Relaxed structures: Fe2Ni7

In Fe2Ni7, one Ni atom in 21 (next to 6 Fe and 6 Ni) was replaced by Mn, Co or Pd. All runs used one cell of 27 atoms, in which the atoms and the lattice relaxed.

Fe2Ni7 (P-31m), spin-polarized, relaxed in HSE06:
{"group": "P-31m", "cell": {"a": 4.441, "c": 6.098}, "sites": [["Fe", "2c", "1/3", "2/3", 0], ["Ni", "1a", 0, 0, 0], ["Ni", "6k", 0, 0.3309, 0.6687]]}

Mn substituting for Ni (next to 6 Fe and 6 Ni) in Fe2Ni7 (P-31m), 1 in 21, spin-polarized, relaxed in r2SCAN:
{"group": "R-3m", "cell": {"a": 7.489, "c": 18.233}, "sites": [["Fe", "18f", 0, 0.3395, 0], ["Mn", "3a", 0, 0, 0], ["Ni", "6c", 0, 0, 0.3348], ["Ni", "18h", 0.1082, 0.5541, 0.4435], ["Ni", "18h", 0.1085, 0.5543, 0.7783], ["Ni", "18h", 0.1109, 0.2217, 0.4441]]}

Mn substituting for Ni (next to 6 Fe and 6 Ni) in Fe2Ni7 (P-31m), 1 in 21, spin-polarized, relaxed in PBEsol:
{"group": "R-3m", "cell": {"a": 7.394, "c": 18.125}, "sites": [["Fe", "18f", 0, 0.3356, 0], ["Mn", "3a", 0, 0, 0], ["Ni", "6c", 0, 0, 0.3335], ["Ni", "18h", 0.1093, 0.5547, 0.444], ["Ni", "18h", 0.1094, 0.5547, 0.7776], ["Ni", "18h", 0.1107, 0.5554, 0.1105]]}

Mn substituting for Ni (next to 6 Fe and 6 Ni) in Fe2Ni7 (P-31m), 1 in 21, spin-polarized, relaxed in HSE06:
{"group": "R-3m", "cell": {"a": 7.73, "c": 18.415}, "sites": [["Fe", "18f", 0, 0.341, 0], ["Mn", "3a", 0, 0, 0], ["Ni", "6c", 0, 0, 0.3366], ["Ni", "18h", 0.1094, 0.2188, 0.4447], ["Ni", "18h", 0.1099, 0.2198, 0.7752], ["Ni", "18h", 0.1107, 0.5554, 0.7788]]}

Co substituting for Ni (next to 6 Fe and 6 Ni) in Fe2Ni7 (P-31m), 1 in 21, spin-polarized, relaxed in r2SCAN:
{"group": "R-3m", "cell": {"a": 7.446, "c": 18.245}, "sites": [["Co", "3a", 0, 0, 0], ["Fe", "18f", 0, 0.3328, 0], ["Ni", "6c", 0, 0, 0.3336], ["Ni", "18h", 0.1089, 0.5545, 0.4441], ["Ni", "18h", 0.1101, 0.5551, 0.7777], ["Ni", "18h", 0.1103, 0.5551, 0.1105]]}

Co substituting for Ni (next to 6 Fe and 6 Ni) in Fe2Ni7 (P-31m), 1 in 21, spin-polarized, relaxed in PBEsol:
{"group": "R-3m", "cell": {"a": 7.393, "c": 18.084}, "sites": [["Co", "3a", 0, 0, 0], ["Fe", "18f", 0, 0.3328, 0], ["Ni", "6c", 0, 0, 0.3331], ["Ni", "18h", 0.1094, 0.5547, 0.444], ["Ni", "18h", 0.1098, 0.5549, 0.1106], ["Ni", "18h", 0.1098, 0.5549, 0.7773]]}

Co substituting for Ni (next to 6 Fe and 6 Ni) in Fe2Ni7 (P-31m), 1 in 21, spin-polarized, relaxed in HSE06:
{"group": "R-3m", "cell": {"a": 7.688, "c": 18.232}, "sites": [["Co", "3a", 0, 0, 0], ["Fe", "18f", 0, 0.3333, 0], ["Ni", "6c", 0, 0, 0.333], ["Ni", "18h", 0.108, 0.554, 0.1099], ["Ni", "18h", 0.109, 0.218, 0.1116], ["Ni", "18h", 0.1107, 0.5553, 0.4425]]}

Pd substituting for Ni (next to 6 Fe and 6 Ni) in Fe2Ni7 (P-31m), 1 in 21, spin-polarized, relaxed in r2SCAN:
{"group": "R-3m", "cell": {"a": 7.508, "c": 18.269}, "sites": [["Fe", "18f", 0, 0.3382, 0], ["Ni", "6c", 0, 0, 0.3329], ["Ni", "18h", 0.1039, 0.5519, 0.7797], ["Ni", "18h", 0.1085, 0.5542, 0.4435], ["Ni", "18h", 0.1098, 0.5549, 0.1104], ["Pd", "3a", 0, 0, 0]]}

Pd substituting for Ni (next to 6 Fe and 6 Ni) in Fe2Ni7 (P-31m), 1 in 21, spin-polarized, relaxed in PBEsol:
{"group": "R-3m", "cell": {"a": 7.45, "c": 18.135}, "sites": [["Fe", "18f", 0, 0.3384, 0], ["Ni", "6c", 0, 0, 0.3331], ["Ni", "18h", 0.1048, 0.5524, 0.7794], ["Ni", "18h", 0.1087, 0.5544, 0.4436], ["Ni", "18h", 0.1101, 0.555, 0.1104], ["Pd", "3a", 0, 0, 0]]}

Pd substituting for Ni (next to 6 Fe and 6 Ni) in Fe2Ni7 (P-31m), 1 in 21, spin-polarized, relaxed in HSE06:
{"group": "R-3m", "cell": {"a": 7.744, "c": 18.384}, "sites": [["Fe", "18f", 0, 0.3371, 0], ["Ni", "6c", 0, 0, 0.3334], ["Ni", "18h", 0.1086, 0.5543, 0.7799], ["Ni", "18h", 0.1096, 0.2192, 0.4435], ["Ni", "18h", 0.1101, 0.2201, 0.7762], ["Pd", "3a", 0, 0, 0]]}
